Relaxed structures: AlNbO4

Biaxial strain was applied to AlNbO4 in the (100) plane. Positive strain is tensile. Indices refer to the conventional cell of the ordered crystal (C2/m). The atoms and the rest of the lattice relaxed, so that the only stress is the imposed one.

AlNbO4 (C2/m), +1.5% biaxial strain in the (100) plane, relaxed in PBE (Quantum ESPRESSO):
{"group": "C2/m", "cell": {"a": 12.139, "b": 3.853, "c": 6.64, "beta": 108.22}, "sites": [["Al", "4i", 0.2021, 0, 0.8227], ["Nb", "4i", 0.1064, 0, 0.239], ["O", "4i", 0.056, 0, 0.8607], ["O", "4i", 0.1409, 0, 0.524], ["O", "4i", 0.142, 0.5, 0.2055], ["O", "4i", 0.2369, 0.5, 0.8589]]}

AlNbO4 (C2/m), +3% biaxial strain in the (100) plane, relaxed in PBE (Quantum ESPRESSO):
{"group": "C2/m", "cell": {"a": 12.021, "b": 3.909, "c": 6.738, "beta": 108.5}, "sites": [["Al", "4i", 0.2026, 0, 0.8228], ["Nb", "4i", 0.1082, 0, 0.2418], ["O", "4i", 0.0555, 0, 0.8594], ["O", "4i", 0.1416, 0, 0.523], ["O", "4i", 0.1417, 0.5, 0.2063], ["O", "4i", 0.2366, 0.5, 0.8597]]}

AlNbO4 (C2/m), +4.5% biaxial strain in the (100) plane, relaxed in PBE (Quantum ESPRESSO):
{"group": "C2/m", "cell": {"a": 11.908, "b": 3.966, "c": 6.836, "beta": 108.62}, "sites": [["Al", "4i", 0.2034, 0, 0.8233], ["Nb", "4i", 0.1098, 0, 0.2451], ["O", "4i", 0.0549, 0, 0.8567], ["O", "4i", 0.1414, 0.5, 0.2073], ["O", "4i", 0.1425, 0, 0.5222], ["O", "4i", 0.2368, 0.5, 0.8606]]}

AlNbO4 (C2/m), +4.5% biaxial strain in the (100) plane, other dimensions held, relaxed in PBE (Quantum ESPRESSO):
{"group": "C2/m", "cell": {"a": 12.317, "b": 3.966, "c": 6.836, "beta": 108.53}, "sites": [["Al", "4i", 0.2032, 0, 0.8237], ["Nb", "4i", 0.1077, 0, 0.2424], ["O", "4i", 0.0532, 0, 0.8522], ["O", "4i", 0.1429, 0.5, 0.2074], ["O", "4i", 0.1433, 0, 0.5207], ["O", "4i", 0.24, 0.5, 0.8632]]}
